Relaxed structures: W2MoS6

One point defect at a time was put into W2MoS6: W-on-S antisite (site 2 of 6); S vacancy (site 5 of 6); H interstitial. The perfect cell has 36 atoms. Its lattice was held, and the atoms relaxed.

W2MoS6 (Cm), relaxed in rVV10:
{"group": "Cm", "cell": {"a": 16.72, "b": 3.217, "c": 6.476, "beta": 106.67}, "sites": [["Mo", "2a", 0.3331, 0, 0.002], ["S", "2a", 0.0832, 0, 0.7473], ["S", "2a", 0.1398, 0, 0.2569], ["S", "2a", 0.2494, 0.5, 0.7473], ["S", "2a", 0.3061, 0.5, 0.2569], ["S", "2a", 0.4164, 0, 0.7475], ["S", "2a", 0.473, 0, 0.2565], ["W", "2a", 0.0003, 0, 0.0019], ["W", "2a", 0.1673, 0.5, 0.002]]}

A neutral W-on-S antisite (site 2 of 6) in W2MoS6 (Cm), 36-atom cell, spin-polarized, relaxed in rVV10:
36
Lattice="6.5024 1.6087 6.2037 -1.8579 6.4348 6.2035 -1.8579 -6.4348 6.2035" pbc="T T T"
S -0.921 -1.633 4.608
S 1.857 -0.011 4.615
S -0.911 1.603 4.617
Mo 0.944 -1.648 6.189
W -1.839 -0.015 6.188
W 3.695 -0.029 6.209
Mo 0.939 1.615 6.204
W -1.841 3.217 6.187
W 3.687 3.209 6.179
S -0.915 -4.892 7.718
S 1.917 -3.371 7.781
S -0.927 -1.646 7.759
S 1.851 -0.029 7.779
S -0.926 1.604 7.773
S 4.629 1.596 7.751
S 1.87 3.269 7.784
S -0.919 4.858 7.774
S 2.718 -4.882 10.776
S -0.02 -3.192 10.833
S -2.76 -1.617 10.816
S 2.763 -1.627 10.8
S 0.014 -0.009 10.78
S -2.852 1.584 10.76
S 2.813 1.597 10.798
S 0.038 3.235 10.772
S 2.799 4.84 10.796
Mo -0.928 1.596 12.292
W 4.629 -1.63 12.373
Mo -0.907 -1.537 12.425
W 1.83 0.017 12.383
W 1.883 3.199 12.362
W 4.618 8.009 12.356
S 2.753 -1.613 13.96
S 2.773 1.586 13.971
S 2.797 4.805 13.968
W 0.007 0.465 14.411

A neutral S vacancy (site 5 of 6) in W2MoS6 (Cm), 36-atom cell, relaxed in rVV10:
35
Lattice="6.5024 1.6087 6.2037 -1.8579 6.4348 6.2035 -1.8579 -6.4348 6.2035" pbc="T T T"
S -0.926 -1.518 4.628
S 1.806 0.027 4.618
Mo 0.928 -1.58 6.203
W 3.71 0.003 6.174
W -1.828 0.061 6.244
Mo 0.871 1.606 6.224
W -1.832 3.159 6.237
Mo 0.924 4.798 6.189
S -0.946 -4.829 7.743
S 4.646 1.616 7.738
S 1.858 -3.214 7.768
S -0.949 -1.601 7.779
S 1.867 0.028 7.777
S -0.922 1.613 7.839
S 1.863 3.195 7.767
S -0.946 4.817 7.771
S 2.781 -4.837 10.782
S -0.069 -3.259 10.811
S -2.789 -1.7 10.821
S 2.777 -1.604 10.789
S 0.004 -0.008 10.814
S -2.78 1.612 10.796
S 2.85 1.654 10.835
S 0.018 3.237 10.832
S 2.84 4.788 10.828
W 1.838 -3.229 12.36
W 4.642 -1.597 12.37
W 1.861 0.003 12.383
Mo -0.923 1.609 12.386
W 1.876 3.223 12.413
S 2.783 -1.626 13.944
S 0.005 -0.01 13.959
S 2.801 1.596 13.991
S 2.8 4.848 13.987
W 2.786 1.595 18.568

A neutral H interstitial in W2MoS6 (Cm), 36-atom cell, relaxed in rVV10:
37
Lattice="6.5024 1.6087 6.2037 -1.8579 6.4348 6.2035 -1.8579 -6.4348 6.2035" pbc="T T T"
S -0.904 -1.565 4.614
S 1.879 0.045 4.595
S -0.9 1.646 4.601
W -1.811 -6.355 6.192
W -1.837 -3.18 6.191
Mo 0.968 -1.559 6.191
W -1.833 0.049 6.192
W 3.696 0.037 6.191
Mo 0.957 1.647 6.191
W -1.819 3.228 6.191
S -0.904 -4.774 7.786
S 1.88 -3.181 7.772
S -0.903 -1.565 7.766
S 1.878 0.045 7.786
S -0.901 1.646 7.783
S 4.652 1.678 7.787
S 1.888 3.263 7.775
S -0.872 4.871 7.786
S 2.794 -4.756 10.798
S 0.032 -3.171 10.81
S -2.73 -1.564 10.8
S 2.809 -1.56 10.809
S 0.037 0.047 10.807
S 2.81 1.649 10.811
S -2.761 1.66 10.801
S 0.023 3.253 10.813
S 2.792 4.839 10.796
W 1.873 -3.157 12.396
Mo -0.877 -1.557 12.396
W 1.878 0.043 12.394
Mo -0.908 1.642 12.395
W 1.869 3.245 12.395
H 3.732 6.48 12.391
S 2.809 -1.559 13.979
S 0.037 0.047 13.982
S 2.81 1.648 13.978
S 2.791 4.84 13.993
